Relaxed structures: CoSi2

A uniaxial stress strained CoSi2 along [111]. Positive strain is tensile. The atoms and the rest of the lattice relaxed, so that the only stress is the imposed one.

CoSi2 (Fm-3m), -1% uniaxial strain along [111], relaxed in PBE (VASP):
{"group": "R-3m", "cell": {"a": 3.799, "c": 9.187}, "sites": [["Co", "3a", 0, 0, 0], ["Si", "6c", 0, 0, 0.2512]]}

CoSi2 (Fm-3m), +1% uniaxial strain along [111], relaxed in PBE (VASP):
{"group": "R-3m", "cell": {"a": 3.778, "c": 9.373}, "sites": [["Co", "3a", 0, 0, 0], ["Si", "6c", 0, 0, 0.2487]]}

CoSi2 (Fm-3m), +2% uniaxial strain along [111], relaxed in PBE (VASP):
{"group": "R-3m", "cell": {"a": 3.767, "c": 9.466}, "sites": [["Co", "3a", 0, 0, 0], ["Si", "6c", 0, 0, 0.2473]]}

CoSi2 (Fm-3m), +2% uniaxial strain along [111], other dimensions held, relaxed in PBE (VASP):
{"group": "R-3m", "cell": {"a": 3.789, "c": 9.466}, "sites": [["Co", "3a", 0, 0, 0], ["Si", "6c", 0, 0, 0.2479]]}
